InAl7As5Sb3 (R3m)

The starting structure is that of AlAs (F-43m), with 1/8 of the Al replaced by In and 3/8 of the As replaced by Sb in one ordered arrangement.

Structure relaxed by r2SCAN in our DFT code. Also run on that structure: the hybrid HSE06 (VASP). Relaxed separately: PBEsol (our DFT code) and the hybrid PBE0+SOC (our DFT code).

Computing times, on virtual CPUs of a shared Intel Xeon server
Method | k-points | One run
r2SCAN (our DFT code) | 7×7×7 | 3.4 min on 6 CPUs
PBEsol (our DFT code) | 7×7×7 | 2.3 min on 6 CPUs
OFR2 (VASP) | 7×7×7 | not given
HSE06 (VASP) | 4×4×4 | not given
PBE0+SOC (our DFT code) | 4×4×4 | 14 min on 16 CPUs
One run is the wall time to compute the 16-atom cell from scratch, at fixed geometry with those k-points, plus any analysis of its bands, orbitals and charges, which differs between methods. Semilocal runs correct the energies, forces and stresses of PBE0+SOC (our DFT code) for a coarse k-mesh, and a single run's time leaves them out.

PBE0 is a global hybrid on PBE. PBE0 typically makes a semiconductor's gap 0.5 eV too wide.

The crystal is trigonal, R3m (No. 160, hexagonal axes), with a = 4.185 Å, c = 82.100 Å. Its sites are Al 3a (0, 0, 0.6231), 3a (0, 0, 0.2507), 3a (0, 0, 0.8729), 3a (0, 0, 0.5004), 3a (0, 0, 0.1279), 3a (0, 0, 0.7501), 3a (0, 0, 0.3776); As 3a (0, 0, 0.6529), 3a (0, 0, 0.2807), 3a (0, 0, 0.5304), 3a (0, 0, 0.1579), 3a (0, 0, 0.4076); In 3a (0, 0, 0.9980); Sb 3a (0, 0, 0.9053), 3a (0, 0, 0.7825), 3a (0, 0, 0.0323). In has 3 As at 2.60 and 1 Sb at 2.81 Å.

Property | Method and value
Band gap (eV) | r2SCAN gives 0.97, HSE06 gives 1.23, PBEsol gives 0.47, PBE0+SOC gives 1.69
Formation energy (eV/atom) | r2SCAN gives −0.432, PBEsol gives −0.259
Volume per atom (Å³) | r2SCAN gives 25.94, PBEsol gives 25.77, PBE0+SOC gives 25.87
Harmonic-mean electron mass (m_e) | r2SCAN gives 0.114
Harmonic-mean hole mass (m_e) | r2SCAN gives 0.23
Highest TO phonon at Γ (cm⁻¹) | r2SCAN gives 379, PBEsol gives 370

In r2SCAN the gap is direct; the valence edge is mainly Sb p; the conduction edge is mainly Al s and As s.

At 0 K, r2SCAN finds no imaginary vibration at the zone centre.